Tetragonal AlIn2GaTe4 from first principles

This crystal was derived from In3GaTe4 (I422; itself made from InTe by substitution) by replacing 33.3% of the In by Al in an ordered pattern.

Method
PBEsol: plane-wave DFT (VASP), gave the structure
PET-OMat-S: machine-learned potential, relaxed for itself

Computing times, on virtual CPUs of a shared server
Method | k-points | One run
PBEsol (VASP) | 7×7×7 | 4 min on 1 CPU
PET-OMat-S | n/a | under 1 s on 1 CPU
One run is the wall time to compute the 8-atom cell from scratch, at fixed geometry with those k-points, plus any analysis of its bands, orbitals and charges, which differs between methods.

A machine-learned potential finds that this structure, once disturbed, distorts and gains at least 61 meV per atom. The density of states is a broadened average over interpolated bands, and can be 20% or more from the value at the Fermi level itself.

Structure
The crystal is tetragonal (I422). Its primitive cell in POSCAR format:
AlIn2GaTe4
1.0
3.507 -3.9866 3.9866
3.507 3.9866 -3.9866
-3.507 3.9866 3.9866
Ga Al In Te
1 1 2 4
Direct
0.5 0.5 0
0 0 0
0 0.5 0.5
0.5 0 0.5
0.448 0.948 0.8959
0.948 0.052 0.5
0.552 0.448 0.5
0.052 0.552 0.1041

Properties
Formation energy (eV/atom): PBEsol gives −0.110, PET-OMat-S gives −0.142
Volume per atom (Å³): PBEsol gives 27.87, PET-OMat-S gives 30.74
Density of states within 0.4 eV of E_F (states/eV per atom): PBEsol gives 0.17

It has no band gap in PBEsol, and the states at the Fermi level are mainly Te p and In s.

Stability
At 0 K, PET-OMat-S finds it unstable, with imaginary vibration at the zone centre (down to 65i cm⁻¹).